Relaxed structures: Cs6O2ICl

In Cs6O2ICl, every O atom was replaced by S or Se. Each began in the structure of Cs6O2ICl, and the atoms and the lattice relaxed within its symmetry.

Cs6O2ICl (P-6m2), relaxed in r2SCAN (VASP):
{"group": "P-6m2", "cell": {"a": 7.938, "c": 7.16}, "sites": [["Cl", "1e", "2/3", "1/3", 0], ["Cs", "3j", 0.1581, 0.3161, 0], ["Cs", "3k", 0.3175, 0.1587, 0.5], ["I", "1d", "1/3", "2/3", 0.5], ["O", "2g", 0, 0, 0.2506]]}

Cs6O2ICl (P-6m2), relaxed in LDA (CP2K):
{"group": "P-6m2", "cell": {"a": 7.602, "c": 6.887}, "sites": [["Cl", "1e", "2/3", "1/3", 0], ["Cs", "3j", 0.1619, 0.3238, 0], ["Cs", "3k", 0.3254, 0.1627, 0.5], ["I", "1d", "1/3", "2/3", 0.5], ["O", "2g", 0, 0, 0.2506]]}

Cs6S2ICl (P-6m2), unstable to distortion according to a learned potential, relaxed in PBE (ABINIT):
{"group": "P-6m2", "cell": {"a": 8.518, "c": 8.633}, "sites": [["Cl", "1e", "2/3", "1/3", 0], ["Cs", "3j", 0.1658, 0.3316, 0], ["Cs", "3k", 0.3322, 0.1661, 0.5], ["I", "1d", "1/3", "2/3", 0.5], ["S", "2g", 0, 0, 0.2503]]}

Cs6S2ICl (P-6m2), unstable to distortion according to a learned potential, relaxed in LDA (CP2K):
{"group": "P-6m2", "cell": {"a": 7.996, "c": 8.088}, "sites": [["Cl", "1e", "2/3", "1/3", 0], ["Cs", "3j", 0.1744, 0.3489, 0], ["Cs", "3k", 0.3496, 0.1748, 0.5], ["I", "1d", "1/3", "2/3", 0.5], ["S", "2g", 0, 0, 0.2506]]}

Cs6Se2ICl (P-6m2), unstable to distortion according to a learned potential, relaxed in PBE (ABINIT):
{"group": "P-6m2", "cell": {"a": 8.632, "c": 9.066}, "sites": [["Cl", "1e", "2/3", "1/3", 0], ["Cs", "3j", 0.1676, 0.3352, 0], ["Cs", "3k", 0.3357, 0.1679, 0.5], ["I", "1d", "1/3", "2/3", 0.5], ["Se", "2g", 0, 0, 0.2503]]}

Cs6Se2ICl (P-6m2), unstable to distortion according to a learned potential, relaxed in LDA (CP2K):
{"group": "P-6m2", "cell": {"a": 8.099, "c": 8.523}, "sites": [["Cl", "1e", "2/3", "1/3", 0], ["Cs", "3j", 0.1759, 0.3519, 0], ["Cs", "3k", 0.3526, 0.1763, 0.5], ["I", "1d", "1/3", "2/3", 0.5], ["Se", "2g", 0, 0, 0.2506]]}
